Relaxed structures: Au3Ag2In2Bi3

In Au3Ag2In2Bi3, every Bi atom was replaced by Sn or Sb. Each began in the structure of Au3Ag2In2Bi3, and the atoms and the lattice relaxed within its symmetry.

Au3Ag2In2Sb3 (C2/m), held on the lattice of Au3Ag2In2Bi3, relaxed in PBEsol (VASP):
{"group": "C2/m", "cell": {"a": 14.341, "b": 4.389, "c": 10.333, "beta": 133.31}, "sites": [["Ag", "4i", 0.2206, 0.5, 0.5575], ["Au", "2d", 0, 0.5, 0.5], ["Au", "4i", 0.0417, 0, 0.3335], ["In", "4i", 0.1872, 0, 0.7097], ["Sb", "2a", 0, 0, 0], ["Sb", "4i", 0.1025, 0.5, 0.8924]]}
